Computed properties of Pb2CdSSe2 (P-3m1)

Pb2CdSSe2 was built from Pb2SnSSe2 (P-3m1; itself made from PbSe by substitution) by replacing Sn by Cd.

Method
r2SCAN: meta-GGA DFT (our DFT code), gave the structure
HSE06: hybrid DFT (VASP), relaxed for itself
PBEsol: plane-wave DFT (our DFT code), relaxed for itself
PET-OMat-S: machine-learned potential, relaxed for itself

Computing times, on virtual CPUs of a shared AMD EPYC server
Method | k-points | One run
r2SCAN (our DFT code) | 10×10×3 | 54 s on 1 CPU
r2SCAN (GPAW) | 10×10×3 | not given
PBEsol (our DFT code) | 10×10×3 | 34 s on 1 CPU
r2SCAN+rVV10 (our DFT code) | 10×10×3 | 26 s on 1 CPU
TM (VASP) | 10×10×3 | not given
TPSSh (VASP) | 5×5×2 | not given
HSE06 (VASP) | 5×5×2 | not given
PET-OMat-S | n/a | under 1 s on 1 CPU
One run is the wall time to compute the 6-atom cell from scratch, at fixed geometry with those k-points, plus any analysis of its bands, orbitals and charges, which differs between methods. Semilocal runs correct the energies, forces and stresses of TPSSh (VASP) and HSE06 (VASP) for a coarse k-mesh, and a single run's time leaves them out.

Spin-orbit coupling is left out of the properties listed below, though the crystal holds Pb. The formation energy's elemental references include the S8 molecule. The HSE06 k-mesh is coarse, which can put its gap about 0.05 eV off.

Properties
Property | r2SCAN | HSE06 | PBEsol | PET-OMat-S
Band gap (eV) | 0.89 | 1.09 | 0.43 | n/a
Formation energy (eV/atom) | −0.673 | −0.584 | −0.525 | −0.530
Volume per atom (Å³) | 26.25 | 26.18 | 25.37 | 26.85
Bulk modulus (GPa) | n/a | n/a | 62 | 52
Harmonic-mean electron mass (m_e) | n/a | 0.166 | 0.132 | n/a
Harmonic-mean hole mass (m_e) | 0.39 | 0.38 | 0.29 | n/a

In r2SCAN the gap is nearly direct; the valence edge is mainly Se p, S p and Pb s; the conduction edge is mainly Pb p and Cd s.

Stability
At 0 K, r2SCAN finds no imaginary vibration at the zone centre.

Structure
{"space_group": "P-3m1 (No. 164)", "abc_angstrom": [4.204, 4.204, 10.29], "angles": [90, 90, 120], "sites": [["S", "1a", 0, 0, 0], ["Se", "2d", 0.3333, 0.6667, 0.3508], ["Cd", "1b", 0, 0, 0.5], ["Pb", "2d", 0.6667, 0.3333, 0.1675]]}

Cd has 6 Se at 2.87 Å; Pb has 3 S at 2.98 and 3 Se at 3.07 Å.